Crystal record: ZnIn2HfO6 (R3)

ZnIn2HfO6 was modelled from ZnIn2GeO6 (R3) by replacing Ge by Hf.

Method
r2SCAN: meta-GGA DFT (our DFT code), gave the structure
HSE06: hybrid DFT (our DFT code), at the r2SCAN geometry
PBEsol: plane-wave DFT (our DFT code), relaxed for itself

Computing times, on virtual CPUs of a shared AMD EPYC server
Method | k-points | One run
r2SCAN (our DFT code) | 6×6×6 | 61 s on 1 CPU
PBEsol (our DFT code) | 6×6×6 | 35 s on 1 CPU
r2SCAN+D3(BJ) (our DFT code) | 6×6×6 | 37 s on 1 CPU
rMS-RPBEl (VASP) | 6×6×6 | not given
HSE06 (our DFT code) | 3×3×3 | 45 s on 1 CPU
HISS (our DFT code) | 3×3×3 | 55 s on 1 CPU
One run is the wall time to compute the 10-atom cell from scratch, at fixed geometry with those k-points, plus any analysis of its bands, orbitals and charges, which differs between methods.

Structure
The crystal is trigonal (R3). Its primitive cell in POSCAR format:
ZnIn2HfO6
1.0
2.7013 1.5596 4.8136
-2.7013 1.5596 4.8136
0 -3.1192 4.8136
O Zn Hf In
6 1 1 2
Direct
0.0911 0.6816 0.3678
0.6816 0.3678 0.0911
0.3678 0.0911 0.6816
0.191 0.581 0.8617
0.581 0.8617 0.191
0.8617 0.191 0.581
0.9909 0.9909 0.9909
0.4829 0.4829 0.4829
0.7707 0.7707 0.7707
0.2708 0.2708 0.2708

Hf has 6 O at 2.03 to 2.18 Å; Zn has 6 O at 2.03 to 2.32 Å; In has 6 O at 2.13 to 2.26 Å.

Properties
Band gap (eV): r2SCAN gives 2.71, HSE06 gives 3.79, PBEsol gives 2.04
Formation energy (eV/atom): r2SCAN gives −2.307, PBEsol gives −2.095
Volume per atom (Å³): r2SCAN gives 12.17, PBEsol gives 12.12
Mean static permittivity: r2SCAN gives 16.4, PBEsol gives 17.5
Bulk modulus (GPa): PBEsol gives 162
Harmonic-mean electron mass (m_e): r2SCAN gives 0.296, PBEsol gives 0.270

In r2SCAN the gap is indirect; the valence edge is mainly O p; the conduction edge is mainly In s and O s. The hybrid HISS in our DFT code disagrees on the band gap, giving 4.76 eV.

Stability
At 0 K, r2SCAN finds no imaginary vibration at the zone centre.